Relaxed structures: PbSnO3

In PbSnO3, every Pb atom was replaced by Mg, Ca or Sr. Each began in the structure of PbSnO3, and the atoms and the lattice relaxed within its symmetry.

PbSnO3 (Pm-3m), unstable to distortion according to a learned potential, relaxed in SCAN (VASP):
{"group": "Pm-3m", "cell": {"a": 4.073}, "sites": [["O", "3d", 0, 0, 0.5], ["Pb", "1b", 0.5, 0.5, 0.5], ["Sn", "1a", 0, 0, 0]]}

PbSnO3 (Pm-3m), unstable to distortion according to a learned potential, relaxed in LDA (SIESTA):
{"group": "Pm-3m", "cell": {"a": 4.064}, "sites": [["O", "3d", 0, 0, 0.5], ["Pb", "1b", 0.5, 0.5, 0.5], ["Sn", "1a", 0, 0, 0]]}

MgSnO3 (Pm-3m), unstable to distortion according to a learned potential, relaxed in PBEsol (GPAW):
{"group": "Pm-3m", "cell": {"a": 3.981}, "sites": [["Mg", "1b", 0.5, 0.5, 0.5], ["O", "3d", 0, 0, 0.5], ["Sn", "1a", 0, 0, 0]]}

MgSnO3 (Pm-3m), unstable to distortion according to a learned potential, relaxed in SCAN (VASP):
{"group": "Pm-3m", "cell": {"a": 3.978}, "sites": [["Mg", "1b", 0.5, 0.5, 0.5], ["O", "3d", 0, 0, 0.5], ["Sn", "1a", 0, 0, 0]]}

MgSnO3 (Pm-3m), unstable to distortion according to a learned potential, relaxed in LDA (SIESTA):
{"group": "Pm-3m", "cell": {"a": 3.984}, "sites": [["Mg", "1b", 0.5, 0.5, 0.5], ["O", "3d", 0, 0, 0.5], ["Sn", "1a", 0, 0, 0]]}

CaSnO3 (Pm-3m), unstable to distortion according to a learned potential, relaxed in PBEsol (GPAW):
{"group": "Pm-3m", "cell": {"a": 4.015}, "sites": [["Ca", "1b", 0.5, 0.5, 0.5], ["O", "3d", 0, 0, 0.5], ["Sn", "1a", 0, 0, 0]]}

CaSnO3 (Pm-3m), unstable to distortion according to a learned potential, relaxed in SCAN (VASP):
{"group": "Pm-3m", "cell": {"a": 4.013}, "sites": [["Ca", "1b", 0.5, 0.5, 0.5], ["O", "3d", 0, 0, 0.5], ["Sn", "1a", 0, 0, 0]]}

CaSnO3 (Pm-3m), unstable to distortion according to a learned potential, relaxed in LDA (SIESTA):
{"group": "Pm-3m", "cell": {"a": 4.004}, "sites": [["Ca", "1b", 0.5, 0.5, 0.5], ["O", "3d", 0, 0, 0.5], ["Sn", "1a", 0, 0, 0]]}

SrSnO3 (Pm-3m), unstable to distortion according to a learned potential, relaxed in PBEsol (GPAW):
{"group": "Pm-3m", "cell": {"a": 4.055}, "sites": [["O", "3d", 0, 0, 0.5], ["Sn", "1a", 0, 0, 0], ["Sr", "1b", 0.5, 0.5, 0.5]]}

SrSnO3 (Pm-3m), unstable to distortion according to a learned potential, relaxed in SCAN (VASP):
{"group": "Pm-3m", "cell": {"a": 4.059}, "sites": [["O", "3d", 0, 0, 0.5], ["Sn", "1a", 0, 0, 0], ["Sr", "1b", 0.5, 0.5, 0.5]]}

CaSnO3 (Pm-3m), held on the lattice of PbSnO3, relaxed in PBEsol (GPAW):
{"group": "Pm-3m", "cell": {"a": 4.066}, "sites": [["Ca", "1b", 0.5, 0.5, 0.5], ["O", "3d", 0, 0, 0.5], ["Sn", "1a", 0, 0, 0]]}

CaSnO3 (Pm-3m), held on the lattice of PbSnO3, relaxed in PBE (VASP):
{"group": "Pm-3m", "cell": {"a": 4.116}, "sites": [["Ca", "1b", 0.5, 0.5, 0.5], ["O", "3d", 0, 0, 0.5], ["Sn", "1a", 0, 0, 0]]}

CaSnO3 (Pm-3m), held on the lattice of PbSnO3, relaxed in SCAN (VASP):
{"group": "Pm-3m", "cell": {"a": 4.073}, "sites": [["Ca", "1b", 0.5, 0.5, 0.5], ["O", "3d", 0, 0, 0.5], ["Sn", "1a", 0, 0, 0]]}

CaSnO3 (Pm-3m), held on the lattice of PbSnO3, relaxed in LDA (SIESTA):
{"group": "Pm-3m", "cell": {"a": 4.064}, "sites": [["Ca", "1b", 0.5, 0.5, 0.5], ["O", "3d", 0, 0, 0.5], ["Sn", "1a", 0, 0, 0]]}
